Relaxed structures: MnSe

Hydrostatic pressure was applied to MnSe. The atoms and the lattice relaxed at each pressure.

MnSe (P63/mmc), spin-polarized, not the ground state, relaxed in PBEsol (Quantum ESPRESSO):
{"group": "P6_3/mmc", "cell": {"a": 3.771, "c": 5.703}, "sites": [["Mn", "2a", 0, 0, 0], ["Se", "2d", "1/3", "2/3", 0.75]]}

MnSe (P63/mmc), spin-polarized, not the ground state, relaxed in revPBE (VASP):
{"group": "P6_3/mmc", "cell": {"a": 3.887, "c": 6.252}, "sites": [["Mn", "2a", 0, 0, 0], ["Se", "2d", "1/3", "2/3", 0.75]]}

MnSe (P63/mmc), at 4 GPa, spin-polarized, not the ground state, relaxed in PBEsol (Quantum ESPRESSO) (doubtful):
{"group": "P6_3/mmc", "cell": {"a": 3.669, "c": 5.528}, "sites": [["Mn", "2a", 0, 0, 0], ["Se", "2d", "1/3", "2/3", 0.75]]}

MnSe (P63/mmc), at 4 GPa, spin-polarized, not the ground state, relaxed in revPBE (VASP):
{"group": "P6_3/mmc", "cell": {"a": 3.822, "c": 5.899}, "sites": [["Mn", "2a", 0, 0, 0], ["Se", "2d", "1/3", "2/3", 0.75]]}

MnSe (P63/mmc), at 4 GPa, spin-polarized, not the ground state, relaxed in r2SCAN (VASP) (doubtful):
{"group": "P6_3/mmc", "cell": {"a": 3.793, "c": 6.299}, "sites": [["Mn", "2a", 0, 0, 0], ["Se", "2d", "1/3", "2/3", 0.75]]}

MnSe (P63/mmc), at 8 GPa, spin-polarized, not the ground state, relaxed in PBEsol (Quantum ESPRESSO) (doubtful):
{"group": "P6_3/mmc", "cell": {"a": 3.555, "c": 5.52}, "sites": [["Mn", "2a", 0, 0, 0], ["Se", "2d", "1/3", "2/3", 0.75]]}

MnSe (P63/mmc), at 8 GPa, spin-polarized, not the ground state, relaxed in revPBE (VASP) (doubtful):
{"group": "P6_3/mmc", "cell": {"a": 3.758, "c": 5.748}, "sites": [["Mn", "2a", 0, 0, 0], ["Se", "2d", "1/3", "2/3", 0.75]]}

MnSe (P63/mmc), at 8 GPa, spin-polarized, not the ground state, relaxed in r2SCAN (VASP) (doubtful):
{"group": "P6_3/mmc", "cell": {"a": 3.73, "c": 6.207}, "sites": [["Mn", "2a", 0, 0, 0], ["Se", "2d", "1/3", "2/3", 0.75]]}

MnSe (P63/mmc), at 16 GPa, spin-polarized, not the ground state, relaxed in PBEsol (Quantum ESPRESSO) (doubtful):
{"group": "P6_3/mmc", "cell": {"a": 3.252, "c": 5.837}, "sites": [["Mn", "2a", 0, 0, 0], ["Se", "2d", "1/3", "2/3", 0.75]]}

MnSe (P63/mmc), at 16 GPa, spin-polarized, not the ground state, relaxed in revPBE (VASP):
{"group": "P6_3/mmc", "cell": {"a": 3.326, "c": 5.975}, "sites": [["Mn", "2a", 0, 0, 0], ["Se", "2d", "1/3", "2/3", 0.75]]}

MnSe (P63/mmc), at 16 GPa, spin-polarized, not the ground state, relaxed in r2SCAN (VASP) (doubtful):
{"group": "P6_3/mmc", "cell": {"a": 3.636, "c": 5.906}, "sites": [["Mn", "2a", 0, 0, 0], ["Se", "2d", "1/3", "2/3", 0.75]]}
